Computed properties of LaZn2Ge2 (C2/m)

This crystal was modelled from SrZn2Ge2 (C2/m) by replacing Sr by La.

We optimised the atoms and lattice with plane-wave r2SCAN in our DFT code, keeping the symmetry. For comparison we relaxed it with PBEsol (our DFT code).

Computing times, on virtual CPUs of a shared AMD EPYC server
Method | k-points | One run
r2SCAN (our DFT code) | 10×10×8 | 2 min on 1 CPU
PBEsol (our DFT code) | 10×10×8 | 61 s on 1 CPU
SCAN (VASP) | 10×10×8 | not given
OFR2 (VASP) | 10×10×8 | not given
HSE06 (our DFT code) | 8×8×7 | 71 s on 6 CPUs
HSE12s (our DFT code) | 8×8×7 | 73 s on 6 CPUs
One run is the wall time to compute the 5-atom cell from scratch, at fixed geometry with those k-points, plus any analysis of its bands, orbitals and charges, which differs between methods.

The relaxed crystal lies within 0.1 Å of the higher symmetry I4/mmm. In a test of crystals so near a higher symmetry, about one in twenty had stopped over 1 meV per atom short of its minimum. The plasma energy is the unscreened one, from the bands' slopes on the Fermi surface, which was sampled on a fine grid of its own, and not on the k-mesh. It is not the plasmon's energy, which is shifted by transitions between bands. Among metals that have been measured, Drude fits to optical data mostly come within 10% of such values for simple and noble metals. They are up to about 40% lower for transition metals and their compounds, and lower still for strongly correlated ones. The mean over directions is a root mean square. The resistivity is only the part that phonons cause in a perfect, ordered crystal, by the Boltzmann equation with harmonic phonons and no thermal expansion. In tests, half of 74 compounds measured 1.1 to 2 times r2SCAN's value, or 1.2 to 2.1 times PBEsol's, in part from their defects. A quarter measured more, carbides often several times as much, and a few about a third less than was computed. The mean over directions is the inverse of the mean conductivity, and is near a polycrystal's value.

Method | Formation energy (eV/atom) | Volume per atom (Å³) | Resistivity from phonons at 300 K (mean over directions), in μΩ cm | Drude plasma energy (mean over directions), in eV
r2SCAN | −0.514 | 19.86 | 38.8 | 5.25
PBEsol | −0.503 | 19.26 | 28.6 | 5.28

It has no band gap in r2SCAN. It has none in HSE06 or HSE12s either.

At 0 K, r2SCAN finds no imaginary vibration in a supercell of 90 atoms.

The crystal is monoclinic (C2/m). Its primitive cell in extended XYZ format, in Å:
5
Lattice="2.9703 -2.9686 -0.0167 2.9703 2.9686 -0.0167 -2.9145 0 5.6473" pbc="T T T"
Zn 1.513 -1.489 2.807
Zn 1.513 1.489 2.807
Ge 0.042 0 4.304
Ge 2.984 0 1.31
La 0 0 0